Cubic MgZrIrCu from first principles

MgZrIrCu was modelled from MgZrIrCo (F-43m) by replacing Co by Cu.

Our DFT code relaxed the cell in r2SCAN, with our DFT code's soft PAW datasets, plane waves to 500 eV, Gaussian smearing of 0.1 eV. A copy was also relaxed with the hybrid HSE06 (our DFT code), PBEsol (VASP) and the machine-learned potential PET-OMat-S.

Computing times, on virtual CPUs of a shared AMD EPYC server
Method | k-points | One run
r2SCAN (our DFT code) | 10×10×10 | 28 s on 1 CPU
r2SCAN (VASP) | 10×10×10 | not given
PBEsol (VASP) | 10×10×10 | not given
r2SCAN+SOC (VASP) | 10×10×10 | not given
rMGGAC (VASP) | 10×10×10 | not given
MS2 (GPAW) | 10×10×10 | not given
HISS (our DFT code) | 8×8×8 | 45 s on 4 CPUs
HSE06 (our DFT code) | 8×8×8 | 43 s on 4 CPUs
PET-OMat-S | n/a | under 1 s on 1 CPU
One run is the wall time to compute the 4-atom cell from scratch, at fixed geometry with those k-points, plus any analysis of its bands, orbitals and charges, which differs between methods.

HSE06 tends to make a metal's bands too wide and its moments too large, so a GGA is often nearer to measurement. The density of states is a broadened average over interpolated bands, and can be 20% or more from the value at the Fermi level itself.

The crystal is cubic (F-43m). Its primitive cell in POSCAR format:
MgZrIrCu
1.0
-3.1931 -2.2579 -2.2579
0 -4.5158 0
-3.1931 -2.2579 2.2579
Mg Cu Zr Ir
1 1 1 1
Direct
0 0 0
0.75 0.75 0.75
0.5 0.5 0.5
0.25 0.25 0.25

Formation energy (eV/atom): r2SCAN gives −0.498, HSE06 gives −0.522, PBEsol gives −0.441, PET-OMat-S gives −0.468
Volume per atom (Å³): r2SCAN gives 16.28, HSE06 gives 16.29, PBEsol gives 16.02, PET-OMat-S gives 16.54
Bulk modulus (GPa): HSE06 gives 144, PBEsol gives 148, PET-OMat-S gives 132
Density of states at E_F (states/eV per atom): r2SCAN gives 0.60, HSE06 gives 0.48, PBEsol gives 0.66
Shear modulus (GPa): HSE06 gives 47, PBEsol gives 47, PET-OMat-S gives 41
Debye temperature from elasticity (K): HSE06 gives 295, PBEsol gives 293, PET-OMat-S gives 274
Highest phonon at Γ (cm⁻¹): r2SCAN gives 289, HSE06 gives 288, PBEsol gives 291, PET-OMat-S gives 278

It has no band gap in r2SCAN. It has none in HISS or HSE06 either.

At 0 K, r2SCAN finds no imaginary vibration at the zone centre.